NbV4Rh (F-43m)

This crystal was derived from NbFe4Co (F-43m) by replacing Fe by V, then replacing Co by Rh.

How was it computed?
The geometry is from r2SCAN (our DFT code, 500 eV cutoff) under symmetry constraints. Single-point runs followed with the hybrid HSE06 (our DFT code). Values from PBEsol (our DFT code) and the machine-learned potential PET-OMat-S follow a separate relaxation.

Computing times, on virtual CPUs of a shared Intel Xeon server
Method | k-points | One run
r2SCAN (our DFT code) | 10×10×10 | 81 s on 1 CPU
r2SCAN (GPAW) | 10×10×10 | not given
PBEsol (our DFT code) | 10×10×10 | 44 s on 1 CPU
r2SCAN+rVV10 (our DFT code) | 10×10×10 | 1.7 min on 1 CPU
HSE06 (our DFT code) | 8×8×8 | 2.6 min on 6 CPUs
HISS (our DFT code) | 8×8×8 | 2.2 min on 6 CPUs
PET-OMat-S | n/a | under 1 s on 1 CPU
One run is the wall time to compute the 6-atom cell from scratch, at fixed geometry with those k-points, plus any analysis of its bands, orbitals and charges, which differs between methods.

HSE06 tends to make a metal's bands too wide and its moments too large, so a GGA is often nearer to measurement. The density of states is a broadened average over interpolated bands, and can be 20% or more from the value at the Fermi level itself.

What does the calculation predict?
Property | r2SCAN | HSE06 | PBEsol | PET-OMat-S
Formation energy (eV/atom) | −0.042 | n/a | −0.040 | −0.038
Volume per atom (Å³) | 14.22 | n/a | 13.92 | 14.43
Bulk modulus (GPa) | n/a | n/a | 206 | 183
Density of states at E_F (states/eV per atom) | 1.21 | 0.81 | 1.26 | n/a
Shear modulus (GPa) | n/a | n/a | 72 | 61
Debye temperature from elasticity (K) | n/a | n/a | 418 | 387
Highest phonon at Γ (cm⁻¹) | n/a | n/a | 405 | 394

It has no band gap in r2SCAN. It has none in HSE06 or HISS either.

What is known of its stability?
At 0 K, PBEsol finds no imaginary vibration at the zone centre.

Where are the atoms?
The crystal is cubic (F-43m). Its primitive cell in extended XYZ format, in Å:
6
Lattice="0 3.4944 3.4944 3.4944 0 3.4944 3.4944 3.4944 0" pbc="T T T"
V 4.371 2.618 4.371
V 4.371 4.371 2.618
V 2.618 2.618 2.618
V 2.618 4.371 4.371
Rh 5.242 5.242 5.242
Nb 0 0 0